Relaxed structures: Co6Al5Ge

Films of Co6Al5Ge with (010) faces were cut to different thicknesses. Each has the bulk's composition, and bare surfaces. Indices refer to the conventional cell of the ordered crystal (Cmmm). The in-plane lattice was held at the bulk's, and all atoms relaxed.

The (010) surface of Co6Al5Ge (Cmmm), 6.0 Å film, spin-polarized, relaxed in PBEsol:
12
Lattice="5.6421 0 0 0 4.0024 0 0 0 17.0809" pbc="T T F"
Al 2.821 2.001 6.344
Al 0 2.001 6.474
Co 1.434 0 6.659
Co 4.208 0 6.659
Al 0 0 8.54
Ge 2.821 0 8.54
Co 1.449 2.001 8.54
Co 4.193 2.001 8.54
Co 1.434 0 10.422
Co 4.208 0 10.422
Al 0 2.001 10.607
Al 2.821 2.001 10.737

The (010) surface of Co6Al5Ge (Cmmm), 6.0 Å film, spin-polarized, relaxed in r2SCAN (doubtful):
12
Lattice="5.671 0 0 0 4.008 0 0 0 17.0809" pbc="T T F"
Al 2.835 2.004 6.397
Al 0 2.004 6.52
Co 1.43 0 6.602
Co 4.241 0 6.602
Al 0 0 8.54
Ge 2.835 0 8.54
Co 1.457 2.004 8.54
Co 4.214 2.004 8.54
Co 1.43 0 10.479
Co 4.241 0 10.479
Al 0 2.004 10.561
Al 2.835 2.004 10.684

The (010) surface of Co6Al5Ge (Cmmm), 12.0 Å film, spin-polarized, relaxed in PBEsol:
24
Lattice="5.6421 0 0 0 4.0024 0 0 0 23.0853" pbc="T T F"
Al 2.821 2.001 6.298
Al 0 2.001 6.45
Co 1.443 0 6.67
Co 4.199 0 6.67
Al 0 0 8.535
Ge 2.821 0 8.537
Co 1.442 2.001 8.575
Co 4.2 2.001 8.575
Co 1.418 0 10.53
Co 4.224 0 10.53
Al 0 2.001 10.538
Al 2.821 2.001 10.575
Al 0 0 12.548
Al 2.821 0 12.511
Co 1.418 2.001 12.556
Co 4.224 2.001 12.556
Co 1.442 0 14.51
Co 4.2 0 14.51
Ge 2.821 2.001 14.548
Al 0 2.001 14.55
Co 1.443 2.001 16.415
Co 4.199 2.001 16.415
Al 0 0 16.635
Al 2.821 0 16.787

The (010) surface of Co6Al5Ge (Cmmm), 12.0 Å film, spin-polarized, relaxed in r2SCAN (doubtful):
24
Lattice="5.671 0 0 0 4.008 0 0 0 23.0853" pbc="T T F"
Al 2.835 2.004 6.387
Al 0 2.004 6.515
Co 1.431 0 6.614
Co 4.24 0 6.614
Al 0 0 8.533
Ge 2.835 0 8.523
Co 1.449 2.004 8.582
Co 4.222 2.004 8.582
Co 1.425 0 10.523
Co 4.246 0 10.523
Al 0 2.004 10.55
Al 2.835 2.004 10.586
Al 0 0 12.535
Al 2.835 0 12.499
Co 1.425 2.004 12.562
Co 4.246 2.004 12.562
Co 1.449 0 14.503
Co 4.222 0 14.503
Al 0 2.004 14.552
Ge 2.835 2.004 14.562
Co 1.431 2.004 16.471
Co 4.24 2.004 16.471
Al 0 0 16.57
Al 2.835 0 16.699

The (010) surface of Co6Al5Ge (Cmmm), 18.0 Å film, spin-polarized, relaxed in PBEsol:
36
Lattice="5.6421 0 0 0 4.0024 0 0 0 29.0896" pbc="T T F"
Al 2.821 2.001 6.306
Al 0 2.001 6.456
Co 1.442 0 6.676
Co 4.2 0 6.676
Al 0 0 8.54
Ge 2.821 0 8.541
Co 1.442 2.001 8.583
Co 4.2 2.001 8.583
Co 1.418 0 10.539
Co 4.224 0 10.539
Al 0 2.001 10.542
Al 2.821 2.001 10.579
Al 0 0 12.541
Al 2.821 0 12.508
Co 1.419 2.001 12.577
Co 4.223 2.001 12.577
Co 1.438 0 14.545
Co 4.204 0 14.545
Al 0 2.001 14.545
Ge 2.821 2.001 14.545
Al 0 0 16.549
Co 1.419 2.001 16.513
Co 4.223 2.001 16.513
Al 2.821 0 16.582
Al 0 2.001 18.548
Al 2.821 2.001 18.51
Co 1.418 0 18.551
Co 4.224 0 18.551
Al 0 0 20.55
Ge 2.821 0 20.548
Co 1.442 2.001 20.507
Co 4.2 2.001 20.507
Co 1.442 0 22.413
Co 4.2 0 22.413
Al 0 2.001 22.634
Al 2.821 2.001 22.784

The (010) surface of Co6Al5Ge (Cmmm), 18.0 Å film, spin-polarized, relaxed in r2SCAN (doubtful):
36
Lattice="5.671 0 0 0 4.008 0 0 0 29.0896" pbc="T T F"
Al 2.835 2.004 6.381
Al 0 2.004 6.51
Co 1.43 0 6.598
Co 4.241 0 6.598
Al 0 0 8.523
Ge 2.835 0 8.513
Co 1.45 2.004 8.566
Co 4.221 2.004 8.566
Co 1.427 0 10.502
Co 4.244 0 10.502
Al 0 2.004 10.546
Al 2.835 2.004 10.584
Al 0 0 12.539
Al 2.835 0 12.506
Co 1.425 2.004 12.55
Co 4.246 2.004 12.55
Co 1.446 0 14.545
Co 4.225 0 14.545
Al 0 2.004 14.545
Ge 2.835 2.004 14.545
Co 1.425 2.004 16.54
Co 4.246 2.004 16.54
Al 0 0 16.55
Al 2.835 0 16.583
Al 0 2.004 18.544
Al 2.835 2.004 18.506
Co 1.427 0 18.587
Co 4.244 0 18.587
Co 1.45 2.004 20.523
Co 4.221 2.004 20.523
Al 0 0 20.566
Ge 2.835 0 20.576
Co 1.43 0 22.491
Co 4.241 0 22.491
Al 0 2.004 22.58
Al 2.835 2.004 22.708
